Relaxed structures: MoIr2Co

One point defect at a time was put into MoIr2Co: Co-on-Mo antisite; Ir-on-Mo antisite; H interstitial. The perfect cell has 32 atoms. Its lattice was held, and the atoms relaxed.

MoIr2Co (I4/mmm), spin-polarized, relaxed in PBEsol:
{"group": "I4/mmm", "cell": {"a": 3.796, "c": 7.459}, "sites": [["Co", "2b", 0, 0, 0.5], ["Ir", "4d", 0, 0.5, 0.25], ["Mo", "2a", 0, 0, 0]]}

A neutral Co-on-Mo antisite in MoIr2Co (I4/mmm), 32-atom cell, spin-polarized, relaxed in r2SCAN:
{"group": "I4/mmm", "cell": {"a": 7.664, "c": 14.995}, "sites": [["Co", "2a", 0, 0, 0], ["Co", "4d", 0, 0.5, 0.25], ["Co", "4e", 0, 0, 0.2494], ["Co", "8h", 0.2494, 0.2494, 0.5], ["Ir", "16n", 0, 0.2475, 0.1247], ["Ir", "16n", 0, 0.2492, 0.375], ["Mo", "2b", 0, 0, 0.5], ["Mo", "4c", 0, 0.5, 0], ["Mo", "8f", 0.25, 0.25, 0.25]]}

A neutral Co-on-Mo antisite in MoIr2Co (I4/mmm), 32-atom cell, spin-polarized, relaxed in PBEsol:
{"group": "I4/mmm", "cell": {"a": 7.592, "c": 14.917}, "sites": [["Co", "2a", 0, 0, 0], ["Co", "4d", 0, 0.5, 0.25], ["Co", "4e", 0, 0, 0.2494], ["Co", "8h", 0.2498, 0.2498, 0.5], ["Ir", "16n", 0, 0.2466, 0.1241], ["Ir", "16n", 0, 0.2499, 0.3748], ["Mo", "2b", 0, 0, 0.5], ["Mo", "4c", 0, 0.5, 0], ["Mo", "8f", 0.25, 0.25, 0.25]]}

A neutral Ir-on-Mo antisite in MoIr2Co (I4/mmm), 32-atom cell, spin-polarized, relaxed in r2SCAN:
{"group": "I4/mmm", "cell": {"a": 7.664, "c": 14.995}, "sites": [["Co", "4d", 0, 0.5, 0.25], ["Co", "4e", 0, 0, 0.2508], ["Co", "8h", 0.249, 0.249, 0], ["Ir", "2a", 0, 0, 0], ["Ir", "16n", 0, 0.249, 0.126], ["Ir", "16n", 0, 0.2497, 0.3752], ["Mo", "2b", 0, 0, 0.5], ["Mo", "4c", 0, 0.5, 0], ["Mo", "8f", 0.25, 0.25, 0.25]]}

A neutral Ir-on-Mo antisite in MoIr2Co (I4/mmm), 32-atom cell, spin-polarized, relaxed in PBEsol:
{"group": "I4/mmm", "cell": {"a": 7.592, "c": 14.917}, "sites": [["Co", "4d", 0, 0.5, 0.25], ["Co", "4e", 0, 0, 0.2503], ["Co", "8h", 0.2499, 0.2499, 0.5], ["Ir", "2a", 0, 0, 0], ["Ir", "16n", 0, 0.2493, 0.1258], ["Ir", "16n", 0, 0.2499, 0.3749], ["Mo", "2b", 0, 0, 0.5], ["Mo", "4c", 0, 0.5, 0], ["Mo", "8f", 0.25, 0.25, 0.25]]}

A neutral H interstitial in MoIr2Co (I4/mmm), 32-atom cell, spin-polarized, relaxed in r2SCAN:
{"group": "Immm", "cell": {"a": 7.664, "b": 7.664, "c": 14.995}, "sites": [["Co", "4e", 0.2489, 0.5, 0.5], ["Co", "4f", 0.2436, 0.5, 0], ["Co", "8l", 0, 0.2497, 0.2497], ["H", "2c", 0, 0, 0.5], ["Ir", "4i", 0, 0, 0.1245], ["Ir", "4i", 0, 0, 0.3728], ["Ir", "4j", 0, 0.5, 0.126], ["Ir", "4j", 0, 0.5, 0.3747], ["Ir", "16o", 0.2499, 0.2495, 0.125], ["Mo", "4g", 0, 0.2516, 0], ["Mo", "4h", 0, 0.2612, 0.5], ["Mo", "8m", 0.2482, 0, 0.2501]]}

A neutral H interstitial in MoIr2Co (I4/mmm), 32-atom cell, spin-polarized, relaxed in PBEsol:
{"group": "Imm2", "cell": {"a": 7.592, "b": 14.917, "c": 7.592}, "sites": [["Co", "2a", 0, 0, 0.0061], ["Co", "2a", 0, 0, 0.5091], ["Co", "2b", 0, 0.5, 0.0012], ["Co", "2b", 0, 0.5, 0.5139], ["Co", "8e", 0.2497, 0.2497, 0.2576], ["H", "2b", 0, 0.5, 0.2569], ["Ir", "4d", 0, 0.1245, 0.2576], ["Ir", "4d", 0, 0.1253, 0.7576], ["Ir", "4d", 0, 0.3724, 0.2576], ["Ir", "4d", 0, 0.3744, 0.7576], ["Ir", "8e", 0.2496, 0.1252, 0.5074], ["Ir", "8e", 0.2496, 0.1252, 0.0078], ["Mo", "4c", 0.2396, 0, 0.7576], ["Mo", "4c", 0.2488, 0.5, 0.7576], ["Mo", "4d", 0, 0.2501, 0.5064], ["Mo", "4d", 0, 0.2501, 0.0088]]}
